Hexagonal DyMn6GaGe5 from first principles

The starting structure is Materials Project mp-1225906.

Method
VASP relaxed the atoms and the lattice in PBE, with PBE PAW potentials (Mn_pv, Ga_d, Ge_d, Dy_3), a 520 eV cutoff, Gaussian smearing of 0.1 eV and 6×6×3 k-points along the computed cell's own vectors. The spins are collinear and spin–orbit coupling is left out, so no moment has an orbital part. An atom's moment is the part within a sphere round it, so the atoms' moments needn't add up to the cell's. In a test, such moments on V to Ni lay typically 0.2 to 0.4 μB from measured ordered moments. In a test, a search of spin orders like the one below ended with antiparallel spins for three in four known antiferromagnets, and with parallel ones for seven in eight ferromagnets.

Computing times, on virtual CPUs of a shared Intel Xeon server
Method | k-points | Work | Runs | Total CPU time
PBE (VASP) | 6×6×3 | 1 cell of 13 atoms, relaxed | 5 | 2.8 h
A total includes any relaxation, mostly from another method's geometry, and further runs for band edges, spin states, other properties or references, whose cells and meshes can differ.

The 4f electrons of Dy are frozen in the core, as in Dy³⁺, so no computed moment includes theirs. By Hund's rules the free ion has 10 μB, from spin and orbit together, and a crystal's field can lower that. The PBE formation energy is against the pure elements, each relaxed by the same method, and has no fitted corrections. In a test on known compounds, such values lay typically 0.05 eV per atom from measured enthalpies, and over 0.18 in one case of ten. It doesn't show whether the crystal is stable against other compounds.

Structure
The crystal is hexagonal, P-6m2 (No. 187), with a = 5.160 Å, c = 8.210 Å. These and the sites are of the conventional cell, and the computed one has 13 atoms.

Element | Site | Position | Spin moment in PBE, without the 4f electrons of Dy (μB)
Mn | 6n | 0.0009, 0.5005, 0.2480 | 2.05
Ga | 1f | 2/3, 1/3, 1/2 | −0.10
Ge | 1c | 1/3, 2/3, 0 | −0.11
Ge | 1e | 2/3, 1/3, 0 | −0.11
Ge | 2g | 0, 0, 0.3439 | −0.11
Ge | 1d | 1/3, 2/3, 1/2 | −0.12
Dy | 1a | 0, 0, 0 | −0.31

Results
Net spin moment of the 13-atom cell, without the 4f electrons of Dy: PBE gives 11.31 μB
Formation energy: PBE gives −0.293 eV/atom
Volume: PBE gives 14.56 Å³ per atom

In PBE the state given has parallel spins, and no gap or one of under 0.1 eV. Its spins started with sizes of 4 μB on Mn. The crystal was first relaxed from a start with parallel spins, and two other patterns of signs were then tried at that geometry. The first state is the one given. The nearest other had antiparallel spins that cancel, and lay 26 meV per atom of Mn above it. An order that wasn't tried may lie lower. The relaxation kept the symmetry of the atoms and their starting spins. Any distortions of under 0.02 Å were then averaged out.